Relaxed structures: BaMg2O3

In BaMg2O3, every Mg atom was replaced by Ca or Sr. Each began in the structure of BaMg2O3, and the atoms and the lattice relaxed within its symmetry.

BaMg2O3 (Immm), relaxed in MS1 (VASP):
{"group": "Immm", "cell": {"a": 3.601, "b": 4.179, "c": 10.617}, "sites": [["Ba", "2a", 0, 0, 0], ["Mg", "4i", 0, 0, 0.3089], ["O", "2c", 0, 0, 0.5], ["O", "4j", 0, 0.5, 0.2836]]}

BaMg2O3 (Immm), relaxed in LDA (SIESTA):
{"group": "Immm", "cell": {"a": 3.53, "b": 4.149, "c": 10.54}, "sites": [["Ba", "2a", 0, 0, 0], ["Mg", "4i", 0, 0, 0.3094], ["O", "2c", 0, 0, 0.5], ["O", "4j", 0, 0.5, 0.2873]]}

BaCa2O3 (Immm), unstable to distortion according to a learned potential, relaxed in r2SCAN (VASP):
{"group": "Immm", "cell": {"a": 3.647, "b": 4.667, "c": 11.99}, "sites": [["Ba", "2a", 0, 0, 0], ["Ca", "4i", 0, 0, 0.3123], ["O", "2c", 0, 0, 0.5], ["O", "4j", 0, 0.5, 0.3076]]}

BaCa2O3 (Immm), unstable to distortion according to a learned potential, relaxed in MS1 (VASP):
{"group": "Immm", "cell": {"a": 3.669, "b": 4.694, "c": 12.077}, "sites": [["Ba", "2a", 0, 0, 0], ["Ca", "4i", 0, 0, 0.3124], ["O", "2c", 0, 0, 0.5], ["O", "4j", 0, 0.5, 0.308]]}

BaCa2O3 (Immm), unstable to distortion according to a learned potential, relaxed in LDA (SIESTA):
{"group": "Immm", "cell": {"a": 3.572, "b": 4.578, "c": 11.771}, "sites": [["Ba", "2a", 0, 0, 0], ["Ca", "4i", 0, 0, 0.3123], ["O", "2c", 0, 0, 0.5], ["O", "4j", 0, 0.5, 0.3078]]}

BaSr2O3 (Immm), unstable to distortion according to a learned potential, relaxed in PBEsol (VASP):
{"group": "Immm", "cell": {"a": 3.689, "b": 4.956, "c": 12.517}, "sites": [["Ba", "2a", 0, 0, 0], ["O", "2c", 0, 0, 0.5], ["O", "4j", 0, 0.5, 0.3185], ["Sr", "4i", 0, 0, 0.3138]]}

BaSr2O3 (Immm), unstable to distortion according to a learned potential, relaxed in r2SCAN (VASP):
{"group": "Immm", "cell": {"a": 3.723, "b": 4.989, "c": 12.628}, "sites": [["Ba", "2a", 0, 0, 0], ["O", "2c", 0, 0, 0.5], ["O", "4j", 0, 0.5, 0.3179], ["Sr", "4i", 0, 0, 0.3139]]}

BaSr2O3 (Immm), unstable to distortion according to a learned potential, relaxed in MS1 (VASP):
{"group": "Immm", "cell": {"a": 3.757, "b": 5.022, "c": 12.626}, "sites": [["Ba", "2a", 0, 0, 0], ["O", "2c", 0, 0, 0.5], ["O", "4j", 0, 0.5, 0.3174], ["Sr", "4i", 0, 0, 0.3139]]}
